Crystal record: PdZnAl (F-43m)

PdZnAl was modelled from PtInAl (F-43m; itself made from PtIn2 by substitution) by replacing In by Zn, then replacing Pt by Pd.

Method
We optimised the atoms and lattice with plane-wave PBEsol in VASP, keeping the symmetry. For comparison we relaxed it with the machine-learned potential MACE-MPA-0.

Computing times, on virtual CPUs of a shared server
Method | k-points | One run
PBEsol (VASP) | 10×10×10 | not given
rSCAN (GPAW) | 10×10×10 | 1.8 min on 2 CPUs
MACE-MPA-0 | n/a | under 1 s on 1 CPU
One run is the wall time to compute the 3-atom cell from scratch, at fixed geometry with those k-points, plus any analysis of its bands, orbitals and charges, which differs between methods.

The density of states is a broadened average over interpolated bands, and can be 20% or more from the value at the Fermi level itself. The Fermi velocity is from interpolated bands, which at times puts it 10 to 20% too low.

Properties
Formation energy (eV/atom): PBEsol gives −0.399, MACE-MPA-0 gives −0.417
Volume per atom (Å³): PBEsol gives 16.81, MACE-MPA-0 gives 17.54
Bulk modulus (GPa): PBEsol gives 112, MACE-MPA-0 gives 88
Density of states at E_F (states/eV per atom): PBEsol gives 0.40
Shear modulus (GPa): PBEsol gives 13, MACE-MPA-0 gives 11
Debye temperature from elasticity (K): PBEsol gives 187, MACE-MPA-0 gives 176
Highest phonon at Γ (cm⁻¹): PBEsol gives 254, MACE-MPA-0 gives 224
Mean Fermi velocity (10⁵ m/s): PBEsol gives 10.3

It has no band gap in PBEsol. Local-orbital PBE in the program SIESTA disagrees on the Debye temperature from elasticity, giving 87 K.

Stability
At 0 K, PBEsol finds no imaginary vibration at the zone centre.

Structure
data_PdZnAl
_symmetry_space_group_name_H-M 'F-43m'
_symmetry_Int_Tables_number 216
_cell_length_a 5.865
_cell_length_b 5.865
_cell_length_c 5.865
_cell_angle_alpha 90
_cell_angle_beta 90
_cell_angle_gamma 90
loop_
_atom_site_label
_atom_site_fract_x
_atom_site_fract_y
_atom_site_fract_z
Al1 0.25 0.25 0.25
Zn1 0.25 0.25 0.75
Pd1 0 0 0